Relaxed structures: BaRhIrSn2

In BaRhIrSn2, one Ba atom in 5 was replaced by K, Sr or Cs. All runs used one cell of 25 atoms, in which the atoms and the lattice relaxed.

BaRhIrSn2 (I-4m2), relaxed in r2SCAN+D3(BJ)-ATM:
{"group": "I-4m2", "cell": {"a": 4.47, "c": 11.939}, "sites": [["Ba", "2a", 0, 0, 0], ["Ir", "2d", 0, 0.5, 0.75], ["Rh", "2c", 0, 0.5, 0.25], ["Sn", "4e", 0, 0, 0.3629]]}

BaRhIrSn2 (I-4m2), relaxed in HSE12:
{"group": "I-4m2", "cell": {"a": 4.46, "c": 11.97}, "sites": [["Ba", "2a", 0, 0, 0], ["Ir", "2d", 0, 0.5, 0.75], ["Rh", "2c", 0, 0.5, 0.25], ["Sn", "4e", 0, 0, 0.3615]]}

K substituting for Ba in BaRhIrSn2 (I-4m2), 1 in 5, relaxed in r2SCAN:
{"group": "I-4", "cell": {"a": 9.986, "c": 12.051}, "sites": [["Ba", "8g", 0.1002, 0.3009, 0.4998], ["Ir", "2c", 0, 0.5, 0.25], ["Ir", "8g", 0.1012, 0.7987, 0.747], ["K", "2a", 0, 0, 0], ["Rh", "2d", 0, 0.5, 0.75], ["Rh", "8g", 0.1012, 0.7991, 0.2525], ["Sn", "4e", 0, 0, 0.3624], ["Sn", "8g", 0.0976, 0.2971, 0.8624], ["Sn", "8g", 0.098, 0.2971, 0.1381]]}

K substituting for Ba in BaRhIrSn2 (I-4m2), 1 in 5, relaxed in PBEsol:
{"group": "I-4", "cell": {"a": 9.894, "c": 11.859}, "sites": [["Ba", "8g", 0.0997, 0.3007, 0.4998], ["Ir", "2c", 0, 0.5, 0.25], ["Ir", "8g", 0.1013, 0.7986, 0.7469], ["K", "2a", 0, 0, 0], ["Rh", "2d", 0, 0.5, 0.75], ["Rh", "8g", 0.1013, 0.799, 0.2527], ["Sn", "4e", 0, 0, 0.3656], ["Sn", "8g", 0.0975, 0.2969, 0.8657], ["Sn", "8g", 0.0979, 0.2969, 0.1347]]}

K substituting for Ba in BaRhIrSn2 (I-4m2), 1 in 5, relaxed in r2SCAN+D3(BJ)-ATM:
{"group": "I-4", "cell": {"a": 9.956, "c": 11.941}, "sites": [["Ba", "8g", 0.1, 0.3008, 0.4998], ["Ir", "2c", 0, 0.5, 0.25], ["Ir", "8g", 0.1012, 0.7987, 0.7471], ["K", "2a", 0, 0, 0], ["Rh", "2d", 0, 0.5, 0.75], ["Rh", "8g", 0.1012, 0.7991, 0.2525], ["Sn", "4e", 0, 0, 0.3636], ["Sn", "8g", 0.0976, 0.2969, 0.8636], ["Sn", "8g", 0.098, 0.297, 0.1368]]}

K substituting for Ba in BaRhIrSn2 (I-4m2), 1 in 5, relaxed in HSE06:
{"group": "I-4", "cell": {"a": 9.96, "c": 11.978}, "sites": [["Ba", "8g", 0.0999, 0.3008, 0.4998], ["Ir", "2c", 0, 0.5, 0.25], ["Ir", "8g", 0.1012, 0.7988, 0.747], ["K", "2a", 0, 0, 0], ["Rh", "2d", 0, 0.5, 0.75], ["Rh", "8g", 0.1011, 0.7991, 0.2526], ["Sn", "4e", 0, 0, 0.3623], ["Sn", "8g", 0.0976, 0.2971, 0.8622], ["Sn", "8g", 0.098, 0.2971, 0.1382]]}

Sr substituting for Ba in BaRhIrSn2 (I-4m2), 1 in 5, relaxed in r2SCAN:
{"group": "I-4", "cell": {"a": 10.012, "c": 11.898}, "sites": [["Ba", "8g", 0.0998, 0.2994, 0.5002], ["Ir", "2c", 0, 0.5, 0.25], ["Ir", "8g", 0.1004, 0.7996, 0.7508], ["Rh", "2d", 0, 0.5, 0.75], ["Rh", "8g", 0.1003, 0.7994, 0.2495], ["Sn", "4e", 0, 0, 0.3615], ["Sn", "8g", 0.0995, 0.2993, 0.1359], ["Sn", "8g", 0.0998, 0.2991, 0.8639], ["Sr", "2a", 0, 0, 0]]}

Sr substituting for Ba in BaRhIrSn2 (I-4m2), 1 in 5, relaxed in PBEsol:
{"group": "I-4", "cell": {"a": 9.92, "c": 11.721}, "sites": [["Ba", "8g", 0.1, 0.2998, 0.5001], ["Ir", "2c", 0, 0.5, 0.25], ["Ir", "8g", 0.1, 0.7999, 0.7507], ["Rh", "2d", 0, 0.5, 0.75], ["Rh", "8g", 0.0999, 0.7998, 0.2495], ["Sn", "4e", 0, 0, 0.3654], ["Sn", "8g", 0.0999, 0.2995, 0.1331], ["Sn", "8g", 0.1002, 0.2993, 0.8667], ["Sr", "2a", 0, 0, 0]]}

Sr substituting for Ba in BaRhIrSn2 (I-4m2), 1 in 5, relaxed in r2SCAN+D3(BJ)-ATM:
{"group": "I-4", "cell": {"a": 9.982, "c": 11.803}, "sites": [["Ba", "8g", 0.0999, 0.2996, 0.5002], ["Ir", "2c", 0, 0.5, 0.25], ["Ir", "8g", 0.1003, 0.7998, 0.7508], ["Rh", "2d", 0, 0.5, 0.75], ["Rh", "8g", 0.1001, 0.7995, 0.2495], ["Sn", "4e", 0, 0, 0.363], ["Sn", "8g", 0.0997, 0.2994, 0.1349], ["Sn", "8g", 0.1, 0.2991, 0.8648], ["Sr", "2a", 0, 0, 0]]}

Sr substituting for Ba in BaRhIrSn2 (I-4m2), 1 in 5, relaxed in HSE06:
{"group": "I-4", "cell": {"a": 9.974, "c": 11.846}, "sites": [["Ba", "8g", 0.1, 0.2995, 0.5002], ["Ir", "2c", 0, 0.5, 0.25], ["Ir", "8g", 0.1002, 0.7998, 0.7509], ["Rh", "2d", 0, 0.5, 0.75], ["Rh", "8g", 0.1001, 0.7996, 0.2494], ["Sn", "4e", 0, 0, 0.3619], ["Sn", "8g", 0.0997, 0.2996, 0.136], ["Sn", "8g", 0.1001, 0.2993, 0.8638], ["Sr", "2a", 0, 0, 0]]}

Cs substituting for Ba in BaRhIrSn2 (I-4m2), 1 in 5, relaxed in r2SCAN:
{"group": "I-4", "cell": {"a": 10.0, "c": 12.325}, "sites": [["Ba", "8g", 0.1012, 0.3027, 0.4994], ["Cs", "2a", 0, 0, 0], ["Ir", "2c", 0, 0.5, 0.25], ["Ir", "8g", 0.0994, 0.8, 0.7464], ["Rh", "2d", 0, 0.5, 0.75], ["Rh", "8g", 0.0998, 0.801, 0.2527], ["Sn", "4e", 0, 0, 0.3634], ["Sn", "8g", 0.0989, 0.2992, 0.8587], ["Sn", "8g", 0.1, 0.2986, 0.1423]]}

Cs substituting for Ba in BaRhIrSn2 (I-4m2), 1 in 5, relaxed in PBEsol:
{"group": "I-4", "cell": {"a": 9.916, "c": 12.035}, "sites": [["Ba", "8g", 0.1007, 0.3023, 0.4995], ["Cs", "2a", 0, 0, 0], ["Ir", "2c", 0, 0.5, 0.25], ["Ir", "8g", 0.0999, 0.7998, 0.7466], ["Rh", "2d", 0, 0.5, 0.75], ["Rh", "8g", 0.1, 0.8005, 0.2527], ["Sn", "4e", 0, 0, 0.3667], ["Sn", "8g", 0.0987, 0.2989, 0.8628], ["Sn", "8g", 0.0996, 0.2986, 0.1379]]}

Cs substituting for Ba in BaRhIrSn2 (I-4m2), 1 in 5, relaxed in r2SCAN+D3(BJ)-ATM:
{"group": "I-4", "cell": {"a": 9.975, "c": 12.184}, "sites": [["Ba", "8g", 0.1011, 0.3027, 0.4995], ["Cs", "2a", 0, 0, 0], ["Ir", "2c", 0, 0.5, 0.25], ["Ir", "8g", 0.0995, 0.8, 0.7465], ["Rh", "2d", 0, 0.5, 0.75], ["Rh", "8g", 0.0998, 0.8008, 0.2526], ["Sn", "4e", 0, 0, 0.3647], ["Sn", "8g", 0.099, 0.2991, 0.8601], ["Sn", "8g", 0.1, 0.2987, 0.1407]]}

Cs substituting for Ba in BaRhIrSn2 (I-4m2), 1 in 5, relaxed in HSE06:
{"group": "I-4", "cell": {"a": 9.975, "c": 12.227}, "sites": [["Ba", "8g", 0.1009, 0.3025, 0.4995], ["Cs", "2a", 0, 0, 0], ["Ir", "2c", 0, 0.5, 0.25], ["Ir", "8g", 0.0997, 0.7999, 0.7463], ["Rh", "2d", 0, 0.5, 0.75], ["Rh", "8g", 0.1, 0.8007, 0.2529], ["Sn", "4e", 0, 0, 0.3631], ["Sn", "8g", 0.0986, 0.2988, 0.8587], ["Sn", "8g", 0.0996, 0.2984, 0.1421]]}

Cs substituting for Ba in BaRhIrSn2 (I-4m2), 1 in 5, relaxed in HSE12:
{"group": "I-4", "cell": {"a": 9.966, "c": 12.204}, "sites": [["Ba", "8g", 0.1009, 0.3025, 0.4994], ["Cs", "2a", 0, 0, 0], ["Ir", "2c", 0, 0.5, 0.25], ["Ir", "8g", 0.0997, 0.7998, 0.7463], ["Rh", "2d", 0, 0.5, 0.75], ["Rh", "8g", 0.1001, 0.8007, 0.2529], ["Sn", "4e", 0, 0, 0.3627], ["Sn", "8g", 0.0986, 0.2988, 0.8584], ["Sn", "8g", 0.0996, 0.2983, 0.1425]]}
